Relaxed structures: Mg5Hg3

In Mg5Hg3, one Hg atom in 12 was replaced by Al, Zn or Ga. All runs used one cell of 32 atoms, in which the atoms and the lattice relaxed.

Mg5Hg3 (P63/mcm), relaxed in PBE (VASP):
{"group": "P6_3/mcm", "cell": {"a": 8.363, "c": 5.848}, "sites": [["Hg", "6g", 0, 0.3869, 0.75], ["Mg", "4d", "1/3", "2/3", 0], ["Mg", "6g", 0, 0.2515, 0.25]]}

Al substituting for Hg in Mg5Hg3 (P63/mcm), 1 in 12, relaxed in PBE (VASP):
{"group": "Amm2", "cell": {"a": 11.634, "b": 14.501, "c": 8.362}, "sites": [["Al", "2b", 0.5, 0, 0.4027], ["Hg", "2a", 0, 0, 0.3833], ["Hg", "4c", 0.2587, 0, 0.6083], ["Hg", "4d", 0, 0.1929, 0.8054], ["Hg", "4e", 0.5, 0.1929, 0.8097], ["Hg", "8f", 0.2495, 0.1932, 0.1919], ["Mg", "2a", 0, 0, 0.742], ["Mg", "2b", 0.5, 0, 0.7632], ["Mg", "4c", 0.2522, 0, 0.2491], ["Mg", "4d", 0, 0.1266, 0.1245], ["Mg", "4e", 0.5, 0.1235, 0.1324], ["Mg", "8f", 0.1252, 0.1658, 0.4987], ["Mg", "8f", 0.2479, 0.1255, 0.8719], ["Mg", "8f", 0.3755, 0.1687, 0.4999]]}

Zn substituting for Hg in Mg5Hg3 (P63/mcm), 1 in 12, relaxed in PBE (VASP):
{"group": "Amm2", "cell": {"a": 11.654, "b": 14.453, "c": 8.336}, "sites": [["Hg", "2a", 0, 0, 0.3854], ["Hg", "4c", 0.2536, 0, 0.6095], ["Hg", "4d", 0, 0.1936, 0.8054], ["Hg", "4e", 0.5, 0.1931, 0.8108], ["Hg", "8f", 0.2513, 0.194, 0.1923], ["Mg", "2a", 0, 0, 0.7461], ["Mg", "2b", 0.5, 0, 0.747], ["Mg", "4c", 0.2557, 0, 0.2509], ["Mg", "4d", 0, 0.1256, 0.1246], ["Mg", "4e", 0.5, 0.121, 0.1334], ["Mg", "8f", 0.1255, 0.1665, 0.4991], ["Mg", "8f", 0.2498, 0.1247, 0.8736], ["Mg", "8f", 0.3763, 0.1648, 0.499], ["Zn", "2b", 0.5, 0, 0.3963]]}

Ga substituting for Hg in Mg5Hg3 (P63/mcm), 1 in 12, relaxed in PBE (VASP):
{"group": "Amm2", "cell": {"a": 11.652, "b": 14.459, "c": 8.359}, "sites": [["Ga", "2a", 0, 0, 0.3944], ["Hg", "2b", 0.5, 0, 0.3847], ["Hg", "4c", 0.2484, 0, 0.6113], ["Hg", "4d", 0, 0.1929, 0.8099], ["Hg", "4e", 0.5, 0.1931, 0.8057], ["Hg", "8f", 0.2492, 0.1934, 0.1925], ["Mg", "2a", 0, 0, 0.7487], ["Mg", "2b", 0.5, 0, 0.7459], ["Mg", "4c", 0.2488, 0, 0.2511], ["Mg", "4d", 0, 0.1235, 0.1315], ["Mg", "4e", 0.5, 0.1264, 0.1251], ["Mg", "8f", 0.1243, 0.1657, 0.4996], ["Mg", "8f", 0.2509, 0.1258, 0.8733], ["Mg", "8f", 0.3748, 0.1669, 0.4989]]}
